Relaxed structures: GaAl4PAs4

Hydrostatic pressure was applied to GaAl4PAs4. The atoms and the lattice relaxed at each pressure.

GaAl4PAs4 (Imm2), relaxed in optB86b-vdW (VASP):
{"group": "Imm2", "cell": {"a": 4.007, "b": 20.025, "c": 5.657}, "sites": [["Al", "4d", 0, 0.2001, 0.9973], ["Al", "4d", 0, 0.4036, 0.9963], ["As", "4d", 0, 0.0986, 0.7498], ["As", "4d", 0, 0.3016, 0.7502], ["Ga", "2a", 0, 0, 0.0127], ["P", "2b", 0, 0.5, 0.7502]]}

GaAl4PAs4 (Imm2), relaxed in r2SCAN+D3(BJ)-ATM+SOC (our DFT code):
{"group": "Imm2", "cell": {"a": 3.972, "b": 19.853, "c": 5.61}, "sites": [["Al", "4d", 0, 0.2, 0.9976], ["Al", "4d", 0, 0.4033, 0.9966], ["As", "4d", 0, 0.0986, 0.7499], ["As", "4d", 0, 0.3014, 0.7503], ["Ga", "2a", 0, 0, 0.0116], ["P", "2b", 0, 0.5, 0.7495]]}

GaAl4PAs4 (Imm2), relaxed in rMS-RPBEl (VASP):
{"group": "Imm2", "cell": {"a": 4.02, "b": 20.088, "c": 5.675}, "sites": [["Al", "4d", 0, 0.2, 0.0034], ["Al", "4d", 0, 0.4034, 0.0035], ["As", "4d", 0, 0.0984, 0.25], ["As", "4d", 0, 0.3015, 0.2506], ["Ga", "2a", 0, 0, 0.9861], ["P", "2b", 0, 0.5, 0.2489]]}

GaAl4PAs4 (Imm2), relaxed in LDA (CP2K):
{"group": "Imm2", "cell": {"a": 3.953, "b": 19.757, "c": 5.581}, "sites": [["Al", "4d", 0, 0.2, 0.9974], ["Al", "4d", 0, 0.4035, 0.9966], ["As", "4d", 0, 0.0986, 0.7498], ["As", "4d", 0, 0.3015, 0.7502], ["Ga", "2a", 0, 0, 0.0124], ["P", "2b", 0, 0.5, 0.7496]]}

GaAl4PAs4 (Imm2), at 1.5 GPa, relaxed in r2SCAN (our DFT code):
{"group": "Imm2", "cell": {"a": 3.962, "b": 19.802, "c": 5.595}, "sites": [["Al", "4d", 0, 0.2, 0.9976], ["Al", "4d", 0, 0.4033, 0.9966], ["As", "4d", 0, 0.0986, 0.75], ["As", "4d", 0, 0.3014, 0.7503], ["Ga", "2a", 0, 0, 0.0117], ["P", "2b", 0, 0.5, 0.7494]]}

GaAl4PAs4 (Imm2), at 1.5 GPa, relaxed in PBEsol (our DFT code):
{"group": "Imm2", "cell": {"a": 3.957, "b": 19.779, "c": 5.587}, "sites": [["Al", "4d", 0, 0.2, 0.9972], ["Al", "4d", 0, 0.4036, 0.9965], ["As", "4d", 0, 0.0984, 0.7502], ["As", "4d", 0, 0.3015, 0.7505], ["Ga", "2a", 0, 0, 0.0125], ["P", "2b", 0, 0.5, 0.7485]]}

GaAl4PAs4 (Imm2), at 1.5 GPa, relaxed in optB86b-vdW (VASP):
{"group": "Imm2", "cell": {"a": 3.98, "b": 19.892, "c": 5.619}, "sites": [["Al", "4d", 0, 0.2001, 0.9972], ["Al", "4d", 0, 0.4037, 0.9964], ["As", "4d", 0, 0.0986, 0.7499], ["As", "4d", 0, 0.3016, 0.7503], ["Ga", "2a", 0, 0, 0.0128], ["P", "2b", 0, 0.5, 0.7498]]}

GaAl4PAs4 (Imm2), at 1.5 GPa, relaxed in r2SCAN+D3(BJ)-ATM+SOC (our DFT code):
{"group": "Imm2", "cell": {"a": 3.948, "b": 19.734, "c": 5.576}, "sites": [["Al", "4d", 0, 0.2, 0.9976], ["Al", "4d", 0, 0.4033, 0.9966], ["As", "4d", 0, 0.0986, 0.75], ["As", "4d", 0, 0.3014, 0.7504], ["Ga", "2a", 0, 0, 0.0118], ["P", "2b", 0, 0.5, 0.7492]]}

GaAl4PAs4 (Imm2), at 1.5 GPa, relaxed in rMS-RPBEl (VASP):
{"group": "Imm2", "cell": {"a": 3.992, "b": 19.945, "c": 5.643}, "sites": [["Al", "4d", 0, 0.2, 0.9968], ["Al", "4d", 0, 0.4035, 0.9965], ["As", "4d", 0, 0.0984, 0.75], ["As", "4d", 0, 0.3015, 0.7498], ["Ga", "2a", 0, 0, 0.0134], ["P", "2b", 0, 0.5, 0.7503]]}

GaAl4PAs4 (Imm2), at 1.5 GPa, relaxed in HSE06 (our DFT code):
{"group": "Imm2", "cell": {"a": 3.963, "b": 19.82, "c": 5.604}, "sites": [["Al", "4d", 0, 0.2001, 0.9973], ["Al", "4d", 0, 0.4033, 0.9965], ["As", "4d", 0, 0.0986, 0.75], ["As", "4d", 0, 0.3014, 0.7501], ["Ga", "2a", 0, 0, 0.0122], ["P", "2b", 0, 0.5, 0.7501]]}

GaAl4PAs4 (Imm2), at 1.5 GPa, relaxed in LDA (CP2K):
{"group": "Imm2", "cell": {"a": 3.929, "b": 19.634, "c": 5.546}, "sites": [["Al", "4d", 0, 0.2, 0.0027], ["Al", "4d", 0, 0.4035, 0.0034], ["As", "4d", 0, 0.0985, 0.2501], ["As", "4d", 0, 0.3015, 0.2498], ["Ga", "2a", 0, 0, 0.9874], ["P", "2b", 0, 0.5, 0.2506]]}

GaAl4PAs4 (Imm2), at 3 GPa, relaxed in r2SCAN (our DFT code):
{"group": "Imm2", "cell": {"a": 3.939, "b": 19.689, "c": 5.563}, "sites": [["Al", "4d", 0, 0.2, 0.9975], ["Al", "4d", 0, 0.4033, 0.9966], ["As", "4d", 0, 0.0986, 0.75], ["As", "4d", 0, 0.3014, 0.7504], ["Ga", "2a", 0, 0, 0.0119], ["P", "2b", 0, 0.5, 0.7492]]}

GaAl4PAs4 (Imm2), at 3 GPa, relaxed in PBEsol (our DFT code):
{"group": "Imm2", "cell": {"a": 3.934, "b": 19.662, "c": 5.554}, "sites": [["Al", "4d", 0, 0.2, 0.9971], ["Al", "4d", 0, 0.4036, 0.9966], ["As", "4d", 0, 0.0983, 0.7503], ["As", "4d", 0, 0.3016, 0.7505], ["Ga", "2a", 0, 0, 0.0127], ["P", "2b", 0, 0.5, 0.7483]]}

GaAl4PAs4 (Imm2), at 3 GPa, relaxed in optB86b-vdW (VASP):
{"group": "Imm2", "cell": {"a": 3.956, "b": 19.77, "c": 5.585}, "sites": [["Al", "4d", 0, 0.2001, 0.9971], ["Al", "4d", 0, 0.4037, 0.9964], ["As", "4d", 0, 0.0985, 0.7499], ["As", "4d", 0, 0.3016, 0.7504], ["Ga", "2a", 0, 0, 0.013], ["P", "2b", 0, 0.5, 0.7495]]}

GaAl4PAs4 (Imm2), at 3 GPa, relaxed in r2SCAN+D3(BJ)-ATM+SOC (our DFT code):
{"group": "Imm2", "cell": {"a": 3.926, "b": 19.624, "c": 5.545}, "sites": [["Al", "4d", 0, 0.2, 0.0025], ["Al", "4d", 0, 0.4034, 0.0034], ["As", "4d", 0, 0.0985, 0.25], ["As", "4d", 0, 0.3014, 0.2496], ["Ga", "2a", 0, 0, 0.988], ["P", "2b", 0, 0.5, 0.251]]}

GaAl4PAs4 (Imm2), at 3 GPa, relaxed in rMS-RPBEl (VASP):
{"group": "Imm2", "cell": {"a": 3.97, "b": 19.829, "c": 5.604}, "sites": [["Al", "4d", 0, 0.2, 0.9971], ["Al", "4d", 0, 0.4036, 0.9965], ["As", "4d", 0, 0.0984, 0.75], ["As", "4d", 0, 0.3015, 0.7502], ["Ga", "2a", 0, 0, 0.0129], ["P", "2b", 0, 0.5, 0.7495]]}

GaAl4PAs4 (Imm2), at 3 GPa, relaxed in HSE06 (our DFT code):
{"group": "Imm2", "cell": {"a": 3.941, "b": 19.706, "c": 5.572}, "sites": [["Al", "4d", 0, 0.2001, 0.9972], ["Al", "4d", 0, 0.4033, 0.9965], ["As", "4d", 0, 0.0986, 0.75], ["As", "4d", 0, 0.3015, 0.7501], ["Ga", "2a", 0, 0, 0.0124], ["P", "2b", 0, 0.5, 0.7499]]}

GaAl4PAs4 (Imm2), at 3 GPa, relaxed in LDA (CP2K):
{"group": "Imm2", "cell": {"a": 3.906, "b": 19.52, "c": 5.514}, "sites": [["Al", "4d", 0, 0.2, 0.9972], ["Al", "4d", 0, 0.4035, 0.9967], ["As", "4d", 0, 0.0985, 0.7499], ["As", "4d", 0, 0.3015, 0.7502], ["Ga", "2a", 0, 0, 0.0128], ["P", "2b", 0, 0.5, 0.7493]]}

GaAl4PAs4 (Imm2), at 6 GPa, relaxed in r2SCAN (our DFT code):
{"group": "Imm2", "cell": {"a": 3.898, "b": 19.485, "c": 5.506}, "sites": [["Al", "4d", 0, 0.2, 0.9973], ["Al", "4d", 0, 0.4034, 0.9966], ["As", "4d", 0, 0.0985, 0.7501], ["As", "4d", 0, 0.3015, 0.7505], ["Ga", "2a", 0, 0, 0.0122], ["P", "2b", 0, 0.5, 0.7487]]}

GaAl4PAs4 (Imm2), at 6 GPa, relaxed in PBEsol (our DFT code):
{"group": "Imm2", "cell": {"a": 3.891, "b": 19.451, "c": 5.494}, "sites": [["Al", "4d", 0, 0.2001, 0.0031], ["Al", "4d", 0, 0.4036, 0.0033], ["As", "4d", 0, 0.0983, 0.2496], ["As", "4d", 0, 0.3017, 0.2494], ["Ga", "2a", 0, 0, 0.987], ["P", "2b", 0, 0.5, 0.2521]]}

GaAl4PAs4 (Imm2), at 6 GPa, relaxed in optB86b-vdW (VASP):
{"group": "Imm2", "cell": {"a": 3.912, "b": 19.553, "c": 5.523}, "sites": [["Al", "4d", 0, 0.2001, 0.9969], ["Al", "4d", 0, 0.4037, 0.9965], ["As", "4d", 0, 0.0985, 0.75], ["As", "4d", 0, 0.3017, 0.7504], ["Ga", "2a", 0, 0, 0.0133], ["P", "2b", 0, 0.5, 0.7489]]}

GaAl4PAs4 (Imm2), at 6 GPa, relaxed in r2SCAN+D3(BJ)-ATM+SOC (our DFT code):
{"group": "Imm2", "cell": {"a": 3.886, "b": 19.425, "c": 5.489}, "sites": [["Al", "4d", 0, 0.2, 0.9973], ["Al", "4d", 0, 0.4034, 0.9967], ["As", "4d", 0, 0.0985, 0.7501], ["As", "4d", 0, 0.3015, 0.7505], ["Ga", "2a", 0, 0, 0.0123], ["P", "2b", 0, 0.5, 0.7486]]}

GaAl4PAs4 (Imm2), at 6 GPa, relaxed in rMS-RPBEl (VASP):
{"group": "Imm2", "cell": {"a": 3.925, "b": 19.624, "c": 5.541}, "sites": [["Al", "4d", 0, 0.2, 0.9971], ["Al", "4d", 0, 0.4037, 0.9964], ["As", "4d", 0, 0.0984, 0.7502], ["As", "4d", 0, 0.3016, 0.7507], ["Ga", "2a", 0, 0, 0.0126], ["P", "2b", 0, 0.5, 0.7486]]}

GaAl4PAs4 (Imm2), at 6 GPa, relaxed in HSE06 (our DFT code):
{"group": "Imm2", "cell": {"a": 3.9, "b": 19.502, "c": 5.514}, "sites": [["Al", "4d", 0, 0.2001, 0.997], ["Al", "4d", 0, 0.4034, 0.9966], ["As", "4d", 0, 0.0986, 0.7501], ["As", "4d", 0, 0.3015, 0.7502], ["Ga", "2a", 0, 0, 0.0127], ["P", "2b", 0, 0.5, 0.7495]]}

GaAl4PAs4 (Imm2), at 6 GPa, relaxed in LDA (CP2K):
{"group": "Imm2", "cell": {"a": 3.865, "b": 19.316, "c": 5.456}, "sites": [["Al", "4d", 0, 0.2001, 0.003], ["Al", "4d", 0, 0.4035, 0.0032], ["As", "4d", 0, 0.0986, 0.2501], ["As", "4d", 0, 0.3016, 0.2497], ["Ga", "2a", 0, 0, 0.9869], ["P", "2b", 0, 0.5, 0.251]]}
